C2BiSbO6 (R3m)

C2BiSbO6 was built from CBiO3 (C2/m) by replacing 50% of the Bi by Sb in an ordered pattern.

Structure relaxed by HSE06+D3 in the program VASP. Relaxed separately: r2SCAN+D3(BJ) (our DFT code), the machine-learned potential MACE-MPA-0+D3(BJ) and r2SCAN+rVV10 (our DFT code).

Computing times, on virtual CPUs of a shared Intel Xeon server
Method | k-points | One run
HSE06+D3 (VASP) | 3×3×3 | not given
r2SCAN+D3(BJ) (our DFT code) | 6×6×6 | 72 s on 1 CPU
r2SCAN+rVV10 (our DFT code) | 6×6×6 | 41 s on 1 CPU
sX-LDA (VASP) | 3×3×3 | not given
MACE-MPA-0+D3(BJ) | n/a | under 1 s on 1 CPU
One run is the wall time to compute the 10-atom cell from scratch, at fixed geometry with those k-points, plus any analysis of its bands, orbitals and charges, which differs between methods. Semilocal runs correct the energies, forces and stresses of HSE06+D3 (VASP) and sX-LDA (VASP) for a coarse k-mesh, and a single run's time leaves them out.

A machine-learned potential finds that this structure, once disturbed, distorts and gains at least 11 meV per atom. Spin-orbit coupling is left out of the properties listed below, though the crystal holds Bi and Sb. The formation energy's elemental references include diamond-cubic C. HSE06+D3 (VASP): In tests on layered crystals, this functional mostly had a layer's own lattice within 1%, but put the layers 2 to 3% too far apart. The HSE06+D3 k-mesh is coarse, which can put its gap about 0.05 eV off.

The crystal is trigonal (R3m). Its primitive cell in extended XYZ format, in Å:
10
Lattice="4.308 -2.4962 -0.3667 4.308 2.4962 -0.3667 -2.3428 0 6.4618" pbc="T T T"
C 2.997 0 1.229
C 3.276 0 4.503
O 2.002 0 4.605
O 4.273 0 1.125
O 3.913 -1.107 4.442
O 2.36 1.108 1.288
O 2.36 -1.108 1.288
O 3.913 1.107 4.442
Sb 0.129 0 1.512
Bi 6.144 0 4.207

Method | Band gap (eV) | Formation energy (eV/atom) | Volume per atom (Å³) | Harmonic-mean electron mass (m_e)
HSE06+D3 | 2.61 | n/a | 13.47 | n/a
r2SCAN+D3(BJ) | 2.07 | −1.277 | 13.13 | 0.399
MACE-MPA-0+D3(BJ) | n/a | −1.383 | 13.51 | n/a
r2SCAN+rVV10 | 2.02 | −1.299 | 12.97 | 0.394

At 0 K, HSE06+D3 finds it unstable, with imaginary vibration at the zone centre (down to 171i cm⁻¹).